Relaxed structures: Ba2CdSnH8

Biaxial strain was applied to Ba2CdSnH8 in the (001) plane. Positive strain is tensile. Indices refer to the conventional cell of the ordered crystal (P4mm). The atoms and the rest of the lattice relaxed, so that the only stress is the imposed one.

Ba2CdSnH8 (P4mm), unstable to distortion according to a learned potential, relaxed in PBE+D3(BJ) (VASP):
{"group": "P4mm", "cell": {"a": 4.142, "c": 10.16}, "sites": [["Ba", "1a", 0, 0, 0.6446], ["Ba", "1b", 0.5, 0.5, 0.3415], ["Cd", "1a", 0, 0, 0.1402], ["H", "1a", 0, 0, 0.3306], ["H", "1b", 0.5, 0.5, 0.6979], ["H", "2c", 0, 0.5, 0.1323], ["H", "2c", 0, 0.5, 0.4984], ["H", "2c", 0, 0.5, 0.8475], ["Sn", "1b", 0.5, 0.5, 0.8889]]}

Ba2CdSnH8 (P4mm), -1% biaxial strain in the (001) plane, relaxed in PBE+D3(BJ) (VASP):
{"group": "P4mm", "cell": {"a": 4.101, "c": 10.261}, "sites": [["Ba", "1a", 0, 0, 0.6458], ["Ba", "1b", 0.5, 0.5, 0.342], ["Cd", "1a", 0, 0, 0.1388], ["H", "1a", 0, 0, 0.3281], ["H", "1b", 0.5, 0.5, 0.7002], ["H", "2c", 0, 0.5, 0.1311], ["H", "2c", 0, 0.5, 0.4987], ["H", "2c", 0, 0.5, 0.8475], ["Sn", "1b", 0.5, 0.5, 0.8903]]}

Ba2CdSnH8 (P4mm), -2% biaxial strain in the (001) plane, relaxed in PBE+D3(BJ) (VASP):
{"group": "P4mm", "cell": {"a": 4.06, "c": 10.375}, "sites": [["Ba", "1a", 0, 0, 0.647], ["Ba", "1b", 0.5, 0.5, 0.3428], ["Cd", "1a", 0, 0, 0.138], ["H", "1a", 0, 0, 0.3259], ["H", "1b", 0.5, 0.5, 0.7025], ["H", "2c", 0, 0.5, 0.1302], ["H", "2c", 0, 0.5, 0.4991], ["H", "2c", 0, 0.5, 0.8468], ["Sn", "1b", 0.5, 0.5, 0.8916]]}

Ba2CdSnH8 (P4mm), -3% biaxial strain in the (001) plane, relaxed in PBE+D3(BJ) (VASP):
{"group": "P4mm", "cell": {"a": 4.018, "c": 10.508}, "sites": [["Ba", "1a", 0, 0, 0.6479], ["Ba", "1b", 0.5, 0.5, 0.3442], ["Cd", "1a", 0, 0, 0.1378], ["H", "1a", 0, 0, 0.3238], ["H", "1b", 0.5, 0.5, 0.7045], ["H", "2c", 0, 0.5, 0.1299], ["H", "2c", 0, 0.5, 0.4996], ["H", "2c", 0, 0.5, 0.8452], ["Sn", "1b", 0.5, 0.5, 0.8923]]}

Ba2CdSnH8 (P4mm), -3% biaxial strain in the (001) plane, other dimensions held, relaxed in PBE+D3(BJ) (VASP):
{"group": "P4mm", "cell": {"a": 4.018, "c": 10.16}, "sites": [["Ba", "1a", 0, 0, 0.649], ["Ba", "1b", 0.5, 0.5, 0.3402], ["Cd", "1a", 0, 0, 0.1328], ["H", "1a", 0, 0, 0.325], ["H", "1b", 0.5, 0.5, 0.7029], ["H", "2c", 0, 0.5, 0.1258], ["H", "2c", 0, 0.5, 0.4989], ["H", "2c", 0, 0.5, 0.8519], ["Sn", "1b", 0.5, 0.5, 0.8968]]}
